Relaxed structures: Ti2SiGe

In strained Ti2SiGe, one Ge atom in 6 was replaced by Zn, Ga or Sb. All runs used one cell of 24 atoms, in which the atoms and the lattice normal to the strained plane relaxed.

Zn substituting for Ge in Ti2SiGe (P2/m), under +1.5% of biaxial strain in the (001) plane (on the ordered crystal's own axes), 1 in 6, relaxed in PBEsol:
{"group": "C2/m", "cell": {"a": 13.167, "b": 7.657, "c": 8.599, "beta": 123.71}, "sites": [["Ge", "2b", 0, 0.5, 0], ["Ge", "4i", 0.0033, 0.5, 0.6619], ["Ge", "4i", 0.0067, 0, 0.3214], ["Si", "4i", 0.2408, 0, 0.1725], ["Si", "4i", 0.2441, 0, 0.8422], ["Si", "4i", 0.2484, 0.5, 0.5144], ["Ti", "8j", 0.1268, 0.2395, 0.5931], ["Ti", "8j", 0.127, 0.2533, 0.9261], ["Ti", "8j", 0.1308, 0.2627, 0.2629], ["Zn", "2a", 0, 0, 0]]}

Ga substituting for Ge in Ti2SiGe (P2/m), under +1.5% of biaxial strain in the (001) plane (on the ordered crystal's own axes), 1 in 6, relaxed in PBEsol:
{"group": "C2/m", "cell": {"a": 13.256, "b": 7.657, "c": 8.599, "beta": 124.05}, "sites": [["Ga", "2a", 0, 0, 0], ["Ge", "2b", 0, 0.5, 0], ["Ge", "4i", 0.0028, 0.5, 0.6639], ["Ge", "4i", 0.0052, 0, 0.327], ["Si", "4i", 0.245, 0, 0.1721], ["Si", "4i", 0.2462, 0, 0.8402], ["Si", "4i", 0.2484, 0.5, 0.512], ["Ti", "8j", 0.1276, 0.2429, 0.5937], ["Ti", "8j", 0.1276, 0.2511, 0.9268], ["Ti", "8j", 0.1299, 0.2595, 0.262]]}

Sb substituting for Ge in Ti2SiGe (P2/m), under +1.5% of biaxial strain in the (001) plane (on the ordered crystal's own axes), 1 in 6, relaxed in PBEsol:
{"group": "C2/m", "cell": {"a": 13.782, "b": 7.657, "c": 8.599, "beta": 125.77}, "sites": [["Ge", "2b", 0, 0.5, 0], ["Ge", "4i", 0.0008, 0.5, 0.666], ["Ge", "4i", 0.0016, 0, 0.6601], ["Sb", "2a", 0, 0, 0], ["Si", "4i", 0.2407, 0.5, 0.8392], ["Si", "4i", 0.2447, 0, 0.485], ["Si", "4i", 0.2498, 0.5, 0.1669], ["Ti", "8j", 0.1287, 0.2491, 0.9234], ["Ti", "8j", 0.1288, 0.2519, 0.5911], ["Ti", "8j", 0.1307, 0.2638, 0.2633]]}
